Relaxed structures: CrB4

In CrB4, a fraction x of the Cr atoms was replaced by W. Every composition used one cell of 10 atoms with 2 of these sites, and the atoms and the lattice relaxed.

CrB4 (Pnnm), relaxed in OFR2 (VASP):
{"group": "Pnnm", "cell": {"a": 4.716, "b": 5.467, "c": 2.849}, "sites": [["B", "4g", 0.1642, 0.3674, 0], ["B", "4g", 0.2251, 0.6798, 0], ["Cr", "2a", 0, 0, 0]]}

CrB4 (Pnnm), relaxed in HSE06 (our DFT code):
{"group": "Pnnm", "cell": {"a": 4.665, "b": 5.437, "c": 2.822}, "sites": [["B", "4g", 0.1604, 0.3733, 0], ["B", "4g", 0.229, 0.6827, 0], ["Cr", "2a", 0, 0, 0]]}

CrWB8 (Pmmm), relaxed in PBEsol (our DFT code):
{"group": "Pmmm", "cell": {"a": 2.899, "b": 4.853, "c": 5.622}, "sites": [["B", "4u", 0, 0.2014, 0.348], ["B", "4v", 0.5, 0.3131, 0.1621], ["Cr", "1h", 0.5, 0.5, 0.5], ["W", "1a", 0, 0, 0]]}

CrWB8 (Pmmm), relaxed in OFR2 (VASP):
{"group": "Pmmm", "cell": {"a": 2.919, "b": 4.88, "c": 5.638}, "sites": [["B", "4u", 0, 0.2014, 0.3479], ["B", "4v", 0.5, 0.3128, 0.1624], ["Cr", "1h", 0.5, 0.5, 0.5], ["W", "1a", 0, 0, 0]]}

CrWB8 (Pmmm), relaxed in HSE06 (our DFT code):
{"group": "Pmmm", "cell": {"a": 2.902, "b": 4.851, "c": 5.609}, "sites": [["B", "4u", 0, 0.2015, 0.3486], ["B", "4v", 0.5, 0.3132, 0.1617], ["Cr", "1h", 0.5, 0.5, 0.5], ["W", "1a", 0, 0, 0]]}

WB4 (Immm), relaxed in HSE06 (our DFT code):
{"group": "Immm", "cell": {"a": 2.962, "b": 4.956, "c": 5.762}, "sites": [["B", "8l", 0, 0.1899, 0.3454], ["W", "2a", 0, 0, 0]]}
